Tetragonal Fe2Pt3Pd3 from first principles

This crystal was modelled from Fe2Pt3Ni3 (P4mm; itself made from Ni3Fe by substitution) by replacing Ni by Pd.

We optimised the atoms and lattice with plane-wave PBEsol in VASP, keeping the symmetry. We then ran PBE (Quantum ESPRESSO) on the result. For comparison we relaxed it with the machine-learned potential MACE-MPA-0.

Computing times, on virtual CPUs of a shared server
Method | k-points | One run
PBEsol (VASP) | 10×10×5 | not given
PBE (Quantum ESPRESSO) | 10×10×5 | 3.6 min on 16 CPUs
MACE-MPA-0 | n/a | under 1 s on 1 CPU
One run is the wall time to compute the 8-atom cell from scratch, at fixed geometry with those k-points, plus any analysis of its bands, orbitals and charges, which differs between methods.

The density of states is a broadened average over interpolated bands, and can be 20% or more from the value at the Fermi level itself. The spins were started parallel, and another order may lie lower.

The crystal is tetragonal, P4mm (No. 99), with a = 3.842 Å, c = 7.671 Å. Its sites are Fe 1a (0, 0, 0.000), 1a (0, 0, 0.500); Pd 1b (1/2, 1/2, 0.998), 2c (0, 1/2, 0.750); Pt 2c (0, 1/2, 0.249), 1b (1/2, 1/2, 0.502).

At 0 K, MACE-MPA-0 finds no imaginary vibration in a supercell of 32 atoms.

Property | PBEsol | MACE-MPA-0 | PBE
Formation energy (eV/atom) | −0.129 | −0.159 | n/a
Spin moment per atom (μB) | 1.07 | n/a | 1.08
Volume per atom (Å³) | 14.15 | 14.90 | n/a
Bulk modulus (GPa) | n/a | 206 | n/a
Density of states at E_F (states/eV per atom) | 1.07 | n/a | 0.96

It has no band gap in PBEsol, and the states at the Fermi level are mainly Fe d, Pd d and Pt d.